Relaxed structures: LuScFe4O8

One point defect at a time was put into LuScFe4O8: Fe vacancy (site 1 of 2); Lu interstitial; H interstitial. The perfect cell has 28 atoms. Its lattice was held, and the atoms relaxed.

A neutral Fe vacancy (site 1 of 2) in LuScFe4O8 (C2/m), 28-atom cell, spin-polarized, not the ground state, relaxed in PBEsol:
27
Lattice="-0.6911 -3.3801 5.8033 0.6911 -3.3801 -5.8033 8.3099 1.6901 -0.0012" pbc="T T T"
O 1.584 -3.272 -3.558
Fe 3.427 -3.377 -3.46
O 5.252 -3.472 -3.172
Sc 0.351 -1.695 -2.881
O 3.506 -1.671 -2.542
Fe 5.628 -1.758 -2.324
O 7.54 -1.731 -2.186
O 1.153 -1.782 -0.974
O 1.213 -4.907 -0.868
Fe 3.04 -5.012 -0.663
Fe 3.132 -1.652 -0.591
O 4.902 -4.982 -0.538
O 5.246 -1.856 -0.446
Lu 8.093 -1.64 -0.009
Lu 0.354 -0.007 0.07
O 2.757 0.034 0.346
O 3.105 -3.374 0.387
Fe 5.311 -3.462 0.597
O 7.211 -3.492 0.89
O 7.49 0.124 0.985
O 0.726 -3.476 2.087
Fe 2.641 -3.38 2.272
O 4.808 -3.362 2.535
Sc -0.217 -1.668 2.857
O 2.553 -1.703 3.222
Fe 5.052 -1.707 3.543
O 6.919 -1.632 3.777

A neutral Lu interstitial in LuScFe4O8 (C2/m), 28-atom cell, spin-polarized, not the ground state, relaxed in PBEsol:
29
Lattice="-0.6911 -3.3801 5.8033 0.6911 -3.3801 -5.8033 8.3099 1.6901 -0.0012" pbc="T T T"
O 1.58 -3.272 -3.857
O 5.1 -3.061 -3.617
Sc 0.367 -1.708 -2.888
Fe 3.39 -3.502 -2.62
O 3.421 -1.576 -2.551
Fe 5.715 -1.666 -2.418
O 7.667 -1.8 -2.262
O 0.888 -1.702 -0.784
Fe 2.785 -1.846 -0.676
O 0.76 -5.198 -0.611
O 5.689 -1.685 -0.511
O 5.534 -5.01 -0.182
O 3.507 -0.046 -0.208
Lu 7.732 -5.136 0.002
Lu 7.954 -1.736 -0.009
O 3.154 -3.337 0.525
Fe 5.154 -3.176 0.694
Fe 5.21 -0.36 0.668
Lu 2.237 -5.339 0.868
O 7.03 -3.389 1.136
O 7.046 -0.121 1.2
O 0.834 -3.629 1.91
Fe 2.762 -3.132 2.51
O 4.798 -3.29 2.641
Fe 5.111 -1.422 2.873
Sc -0.146 -1.757 3.032
O 1.914 -1.753 3.513
O 6.896 -1.661 3.581
Fe 3.442 -1.884 4.546
